HfWTiO6 (Imm2)

HfWTiO6 was built from HfZrTiO6 (Imm2; itself made from HfO2 by substitution) by replacing Zr by W.

Method
We optimised the atoms and lattice with plane-wave PBE in our DFT code, keeping the symmetry. We then ran PBE+U (VASP; U = 3 eV on Ti d) on the result. For comparison we relaxed it with the machine-learned potential MACE-MPA-0.

Computing times, on virtual CPUs of a shared Intel Xeon (Granite Rapids) server
Method | k-points | One run
PBE (our DFT code) | 9×9×9 | 85 s on 6 CPUs
PBE+U (VASP) | 9×9×9 | not given
HSE06 (our DFT code) | 5×5×5 | 3.7 min on 4 CPUs
MACE-MPA-0 | n/a | under 1 s on 1 CPU
One run is the wall time to compute the 9-atom cell from scratch, at fixed geometry with those k-points, plus any analysis of its bands, orbitals and charges, which differs between methods.

A machine-learned potential finds that this structure, once disturbed, distorts and gains at least 72 meV per atom. PBE often misses the gap of magnetic compounds like this one. The spins were started parallel, and another order may lie lower. A review of the runs doubts the band gap, spin moment per atom and formation energy from PBE+U (VASP), as the run may have ended in a false, metastable or unconverged electronic or spin state.

Structure
The crystal is orthorhombic (Imm2). Its primitive cell in fractional coordinates:
a, b, c = 3.516, 4.965, 6.092 Å; α, β, γ = 114.05°, 106.77°, 90°
O 0.5015 0.7435 0.003
O 0.5015 0.2595 0.003
O 0.8295 0.0815 0.6591
O 0.8295 0.5776 0.6591
O 0.1715 0.4277 0.343
O 0.1715 0.9152 0.343
Ti 0.3302 0.3302 0.6604
W 0.6679 0.6679 0.3359
Hf 0.9969 0.9969 0.9937

Properties
Property | Method and value
Formation energy (eV/atom) | PBE gives −2.532
Spin moment per atom (μB) | PBE gives 0.22, PBE+U gives 0.04
Volume per atom (Å³) | PBE gives 10.24, MACE-MPA-0 gives 10.36

It has no band gap in PBE. In VASP, PBE converged to another spin state. Local-orbital PBE in the program CP2K has no result, as it didn't converge within the allowed steps.

Stability
At 0 K, MACE-MPA-0 finds it unstable, with imaginary vibration at the zone centre (down to 66i cm⁻¹).